Magnetic moments of Mn3Nb2O8 (C2/c)

The starting structure is that of Zn3Ta2O8 (C2/c), with Zn replaced by Mn, and Ta replaced by Nb.

Method
VASP relaxed the atoms and the lattice in PBE+U, with PBE PAW potentials (O, Mn_pv, Nb_pv), a 520 eV cutoff, Gaussian smearing of 0.05 eV, U = 3.9 eV on Mn d and 4×4×3 k-points along the computed cell's own vectors. r2SCAN was run once at that geometry, with no U, from the same starting spins. The spins are collinear and spin–orbit coupling is left out, so no moment has an orbital part. An atom's moment is the part within a sphere round it, so the atoms' moments needn't add up to the cell's. In a test, such moments on V to Ni lay typically 0.2 to 0.4 μB from measured ordered moments. In a test, a search of spin orders like the one below ended with antiparallel spins for three in four known antiferromagnets, and with parallel ones for seven in eight ferromagnets.

Computing times, on virtual CPUs of a shared Intel Xeon server
Method | k-points | Work | Runs | Total CPU time
PBE+U (VASP) | 4×4×3 | 1 cell of 26 atoms, relaxed | 11 | 6.6 h
r2SCAN (VASP) | 4×4×3 | 1 cell of 26 atoms, fixed geometry | 1 | 83 min
A total includes any relaxation, mostly from another method's geometry, and further runs for band edges, spin states, other properties or references, whose cells and meshes can differ.

The PBE+U formation energy is against the pure elements, each relaxed by the same method but with no U on Mn. It includes the fitted corrections of Wang et al. (2021) that the Materials Project uses: −0.687 eV for each O and −1.668 eV for each Mn. In a test on known compounds, such values lay typically 0.05 eV per atom from measured enthalpies, and over 0.18 in one case of ten. It doesn't show whether the crystal is stable against other compounds.

Results
Net spin moment of the 26-atom cell: PBE+U gives 0.00 μB, r2SCAN gives 0.00 μB
Formation energy: PBE+U gives −2.591 eV/atom
Volume: PBE+U gives 13.60 Å³ per atom

In PBE+U the state given has antiparallel spins that cancel, and a gap at the computed k-points. Its spins started with sizes of 5 μB on Mn. The crystal was first relaxed from a start with parallel spins, and two other patterns of signs were then tried at that geometry. The lower lay 20 meV per atom of Mn below the first state, so it was relaxed in its turn and is the one given. The first had parallel spins, with a net moment of 30.00 μB for this cell. An order that wasn't tried may lie lower. The relaxation kept the symmetry of the atoms and their starting spins. Any distortions of under 0.02 Å were then averaged out.

Structure
The crystal is monoclinic (C2/c). Its 26-atom cell in POSCAR format:
Mn3Nb2O8
1.0
4.6746 -4.2627 0.0906
4.6746 4.2627 0.0906
-4.2292 0 8.7927
O Mn Nb
16 6 4
Direct
0.4124 0.1854 0.1509
0.8146 0.5876 0.3491
0.5876 0.8146 0.8491
0.1854 0.4124 0.6509
0.5852 0.2985 0.9217
0.7015 0.4148 0.5783
0.4148 0.7015 0.0783
0.2985 0.5852 0.4217
0.7108 0.002 0.6492
0.998 0.2892 0.8508
0.867 0.0636 0.3977
0.9364 0.133 0.1023
0.133 0.9364 0.6023
0.0636 0.867 0.8977
0.002 0.7108 0.1492
0.2892 0.998 0.3508
0.2474 0.7526 0.75
0.7526 0.2474 0.25
0.6207 0.6988 0.4952
0.3012 0.3793 0.0048
0.3793 0.3012 0.5048
0.6988 0.6207 0.9952
0.7755 0.0502 0.8688
0.9498 0.2245 0.6312
0.2245 0.9498 0.1312
0.0502 0.7755 0.3688

Spin moments in μB, in the same order of atoms:
PBE+U: −0.01 −0.01 0.01 0.01 0.00 0.00 0.00 0.00 0.00 0.00 −0.01 −0.01 0.01 0.01 0.00 0.00 4.56 −4.56 4.57 4.57 −4.57 −4.57 0.03 0.03 −0.03 −0.03
r2SCAN: −0.01 −0.01 0.01 0.01 0.00 0.00 0.00 0.00 0.01 0.01 −0.02 −0.02 0.02 0.02 −0.01 −0.01 4.44 −4.44 4.46 4.46 −4.46 −4.46 0.04 0.04 −0.04 −0.04